Relaxed structures: NaBa4Ta3O12

In NaBa4Ta3O12, a fraction x of the Ba atoms was replaced by Sr. Every composition used one cell of 20 atoms with 4 of these sites, and the atoms and the lattice relaxed.

NaBa4Ta3O12 (Im-3m), unstable to distortion according to a learned potential, relaxed in PBEsol:
{"group": "Im-3m", "cell": {"a": 8.24}, "sites": [["Ba", "8c", 0.25, 0.25, 0.25], ["Na", "2a", 0, 0, 0], ["O", "12d", 0, 0.25, 0.5], ["O", "12e", 0, 0, 0.2698], ["Ta", "6b", 0, 0, 0.5]]}

NaBa4Ta3O12 (Im-3m), unstable to distortion according to a learned potential, relaxed in r2SCAN:
{"group": "Im-3m", "cell": {"a": 8.283}, "sites": [["Ba", "8c", 0.25, 0.25, 0.25], ["Na", "2a", 0, 0, 0], ["O", "12d", 0, 0.25, 0.5], ["O", "12e", 0, 0, 0.2711], ["Ta", "6b", 0, 0, 0.5]]}

NaBa4Ta3O12 (Im-3m), unstable to distortion according to a learned potential, relaxed in r2SCAN+rVV10:
{"group": "Im-3m", "cell": {"a": 8.253}, "sites": [["Ba", "8c", 0.25, 0.25, 0.25], ["Na", "2a", 0, 0, 0], ["O", "12d", 0, 0.25, 0.5], ["O", "12e", 0, 0, 0.2703], ["Ta", "6b", 0, 0, 0.5]]}

NaBa3SrTa3O12 (R-3m), unstable to distortion according to a learned potential, relaxed in PBEsol:
{"group": "R-3m", "cell": {"a": 11.571, "c": 7.147}, "sites": [["Ba", "9d", 0, 0.5, 0.5], ["Na", "3a", 0, 0, 0], ["O", "18g", 0, 0.2497, 0.5], ["O", "18h", 0.0886, 0.1771, 0.1835], ["Sr", "3b", 0, 0, 0.5], ["Ta", "9e", 0, 0.5, 0]]}

NaBa3SrTa3O12 (R-3m), unstable to distortion according to a learned potential, relaxed in r2SCAN:
{"group": "R-3m", "cell": {"a": 11.624, "c": 7.182}, "sites": [["Ba", "9d", 0, 0.5, 0.5], ["Na", "3a", 0, 0, 0], ["O", "18g", 0, 0.2495, 0.5], ["O", "18h", 0.0889, 0.1779, 0.1845], ["Sr", "3b", 0, 0, 0.5], ["Ta", "9e", 0, 0.5, 0]]}

NaBa3SrTa3O12 (R-3m), unstable to distortion according to a learned potential, relaxed in r2SCAN+rVV10:
{"group": "R-3m", "cell": {"a": 11.582, "c": 7.156}, "sites": [["Ba", "9d", 0, 0.5, 0.5], ["Na", "3a", 0, 0, 0], ["O", "18g", 0, 0.2495, 0.5], ["O", "18h", 0.0887, 0.1774, 0.184], ["Sr", "3b", 0, 0, 0.5], ["Ta", "9e", 0, 0.5, 0]]}

NaBa2Sr2Ta3O12 (Fmmm), unstable to distortion according to a learned potential, relaxed in PBEsol:
{"group": "Fmmm", "cell": {"a": 8.166, "b": 11.479, "c": 11.637}, "sites": [["Ba", "8e", 0.25, 0.25, 0], ["Na", "4a", 0, 0, 0], ["O", "8f", 0.25, 0.25, 0.25], ["O", "8g", 0.2321, 0, 0.5], ["O", "16m", 0, 0.1248, 0.3748], ["O", "16m", 0, 0.1305, 0.1376], ["Sr", "8d", 0.25, 0, 0.25], ["Ta", "4b", 0, 0, 0.5], ["Ta", "8c", 0, 0.25, 0.25]]}

NaBa2Sr2Ta3O12 (Fmmm), unstable to distortion according to a learned potential, relaxed in r2SCAN:
{"group": "Fmmm", "cell": {"a": 8.198, "b": 11.525, "c": 11.687}, "sites": [["Ba", "8e", 0.25, 0.25, 0], ["Na", "4a", 0, 0, 0], ["O", "8f", 0.25, 0.25, 0.25], ["O", "8g", 0.231, 0, 0.5], ["O", "16m", 0, 0.1246, 0.3747], ["O", "16m", 0, 0.131, 0.1382], ["Sr", "8d", 0.25, 0, 0.25], ["Ta", "4b", 0, 0, 0.5], ["Ta", "8c", 0, 0.25, 0.25]]}

NaBa2Sr2Ta3O12 (Fmmm), unstable to distortion according to a learned potential, relaxed in r2SCAN+rVV10:
{"group": "Fmmm", "cell": {"a": 8.17, "b": 11.486, "c": 11.646}, "sites": [["Ba", "8e", 0.25, 0.25, 0], ["Na", "4a", 0, 0, 0], ["O", "8f", 0.25, 0.25, 0.25], ["O", "8g", 0.2317, 0, 0.5], ["O", "16m", 0, 0.1246, 0.3746], ["O", "16m", 0, 0.1306, 0.1379], ["Sr", "8d", 0.25, 0, 0.25], ["Ta", "4b", 0, 0, 0.5], ["Ta", "8c", 0, 0.25, 0.25]]}

NaBaSr3Ta3O12 (R-3m), unstable to distortion according to a learned potential, relaxed in PBEsol:
{"group": "R-3m", "cell": {"a": 11.555, "c": 6.985}, "sites": [["Ba", "3b", 0, 0, 0.5], ["Na", "3a", 0, 0, 0], ["O", "18g", 0, 0.25, 0.5], ["O", "18h", 0.0904, 0.1809, 0.1725], ["Sr", "9d", 0, 0.5, 0.5], ["Ta", "9e", 0, 0.5, 0]]}

NaBaSr3Ta3O12 (R-3m), unstable to distortion according to a learned potential, relaxed in r2SCAN:
{"group": "R-3m", "cell": {"a": 11.596, "c": 7.009}, "sites": [["Ba", "3b", 0, 0, 0.5], ["Na", "3a", 0, 0, 0], ["O", "18g", 0, 0.2501, 0.5], ["O", "18h", 0.0908, 0.1816, 0.1732], ["Sr", "9d", 0, 0.5, 0.5], ["Ta", "9e", 0, 0.5, 0]]}

NaBaSr3Ta3O12 (R-3m), unstable to distortion according to a learned potential, relaxed in r2SCAN+rVV10:
{"group": "R-3m", "cell": {"a": 11.557, "c": 6.986}, "sites": [["Ba", "3b", 0, 0, 0.5], ["Na", "3a", 0, 0, 0], ["O", "18g", 0, 0.2502, 0.5], ["O", "18h", 0.0905, 0.1811, 0.1727], ["Sr", "9d", 0, 0.5, 0.5], ["Ta", "9e", 0, 0.5, 0]]}

NaSr4Ta3O12 (Im-3m), unstable to distortion according to a learned potential, relaxed in PBEsol:
{"group": "Im-3m", "cell": {"a": 8.1}, "sites": [["Na", "2a", 0, 0, 0], ["O", "12d", 0, 0.25, 0.5], ["O", "12e", 0, 0, 0.2663], ["Sr", "8c", 0.25, 0.25, 0.25], ["Ta", "6b", 0, 0, 0.5]]}

NaSr4Ta3O12 (Im-3m), unstable to distortion according to a learned potential, relaxed in r2SCAN:
{"group": "Im-3m", "cell": {"a": 8.124}, "sites": [["Na", "2a", 0, 0, 0], ["O", "12d", 0, 0.25, 0.5], ["O", "12e", 0, 0, 0.2672], ["Sr", "8c", 0.25, 0.25, 0.25], ["Ta", "6b", 0, 0, 0.5]]}

NaSr4Ta3O12 (Im-3m), unstable to distortion according to a learned potential, relaxed in r2SCAN+rVV10:
{"group": "Im-3m", "cell": {"a": 8.098}, "sites": [["Na", "2a", 0, 0, 0], ["O", "12d", 0, 0.25, 0.5], ["O", "12e", 0, 0, 0.2665], ["Sr", "8c", 0.25, 0.25, 0.25], ["Ta", "6b", 0, 0, 0.5]]}
